Triclinic CuGaCl4 from first principles

CuGaCl4 was derived from HgGaCl4 (P-1) by replacing Hg by Cu.

rev-vdW-DF2: plane-wave DFT (VASP), gave the structure
HSE06+D3(BJ): hybrid DFT (VASP), at the rev-vdW-DF2 geometry
SevenNet-0+D3(BJ): machine-learned potential, relaxed for itself

Computing times, on virtual CPUs of a shared Intel Xeon server
Method | k-points | One run
rev-vdW-DF2 (VASP) | 5×5×3 | not given
r2SCAN+D3(BJ) (GPAW) | 5×5×3 | 7.9 min on 6 CPUs
HSEsol (VASP) | 3×3×2 | not given
HSE06+D3(BJ) (VASP) | 3×3×2 | not given
SevenNet-0+D3(BJ) | n/a | under 1 s on 1 CPU
One run is the wall time to compute the 12-atom cell from scratch, at fixed geometry with those k-points, plus any analysis of its bands, orbitals and charges, which differs between methods.

An atom moved by 1.8 Å as the cell relaxed, so its bonds may not be those that it was built with. The cell's proportions changed by 116% as it relaxed. The relaxed crystal lies within 0.1 Å of the higher symmetry P21/m. In a test of crystals so near a higher symmetry, about one in twenty had stopped over 1 meV per atom short of its minimum.

data_CuGaCl4
_symmetry_space_group_name_H-M 'P-1'
_symmetry_Int_Tables_number 2
_cell_length_a 6.073
_cell_length_b 6.565
_cell_length_c 7.206
_cell_angle_alpha 89.66
_cell_angle_beta 89.96
_cell_angle_gamma 88.75
loop_
_atom_site_label
_atom_site_fract_x
_atom_site_fract_y
_atom_site_fract_z
Cl1 0.2557 0.8585 0.2503
Cl2 0.26 0.3449 0.4929
Cl3 0.2582 0.3438 0.0003
Cl4 0.7724 0.1837 0.2499
Ga1 0.1387 0.1792 0.2481
Cu1 0.3575 0.1401 0.7471

Ga has 4 Cl at 2.21 to 2.22 Å; Cu has 4 Cl at 2.28 to 2.35 Å.

Property | Method and value
Band gap (eV) | rev-vdW-DF2 gives 1.73, HSE06+D3(BJ) gives 3.58
Formation energy (eV/atom) | rev-vdW-DF2 gives −1.027, SevenNet-0+D3(BJ) gives −1.026
Volume per atom (Å³) | rev-vdW-DF2 gives 23.93, SevenNet-0+D3(BJ) gives 23.84
Bulk modulus (GPa) | SevenNet-0+D3(BJ) gives 16
Harmonic-mean electron mass (m_e) | rev-vdW-DF2 gives 0.447

In rev-vdW-DF2 the gap is direct; the valence edge is mainly Cu d; the conduction edge is mainly Ga s and Cl p.

At 0 K, SevenNet-0+D3(BJ) finds no imaginary vibration in a supercell of 48 atoms.